Monoclinic Zr5Te2S2 from first principles

Zr5Te2S2 was modelled from Zr5Te4 (I4/m) by replacing 50% of the Te by S in an ordered pattern.

We optimised the atoms and lattice with plane-wave r2SCAN in VASP, keeping the symmetry. For comparison we relaxed it with PBEsol (VASP) and the machine-learned potential PET-OMat-S.

Computing times, on virtual CPUs of a shared Intel Xeon server
Method | k-points | One run
r2SCAN (VASP) | 8×8×8 | not given
r2SCAN (GPAW) | 8×8×8 | 17 min on 8 CPUs
PBEsol (VASP) | 8×8×8 | not given
SCAN+rVV10 (VASP) | 8×8×8 | not given
PET-OMat-S | n/a | under 1 s on 1 CPU
One run is the wall time to compute the 9-atom cell from scratch, at fixed geometry with those k-points, plus any analysis of its bands, orbitals and charges, which differs between methods.

The formation energy's elemental references include the S8 molecule. The density of states is a broadened average over interpolated bands, and can be 20% or more from the value at the Fermi level itself. The k-mesh alone can make changes of about 3% in the density of states, so its trend here is hardly resolved.

Formation energy (eV/atom): r2SCAN gives −1.223, PBEsol gives −1.176, PET-OMat-S gives −1.094
Volume per atom (Å³): r2SCAN gives 22.59, PBEsol gives 21.73, PET-OMat-S gives 22.62
Bulk modulus (GPa): PET-OMat-S gives 69
Density of states within 0.4 eV of E_F (states/eV per atom): r2SCAN gives 0.60, PBEsol gives 0.62

It has no band gap in r2SCAN, and the states at the Fermi level are mainly Zr d.

At 0 K, PET-OMat-S finds no imaginary vibration in a supercell of 18 atoms. Its r2SCAN energy of mixing from Zr5Te4 and Zr5S4 in the I4/m structure is −11 meV/atom.

{"space_group": "C2/m (No. 12)", "abc_angstrom": [14.685, 3.712, 9.959], "angles": [90, 131.49, 90], "sites": [["Zr", "2a", 0, 0, 0], ["Zr", "4i", 0.3113, 0, 0.6859], ["Zr", "4i", 0.3631, 0, 0.0685], ["Te", "4i", 0.0508, 0, 0.3556], ["S", "4i", 0.2406, 0, 0.1787]]}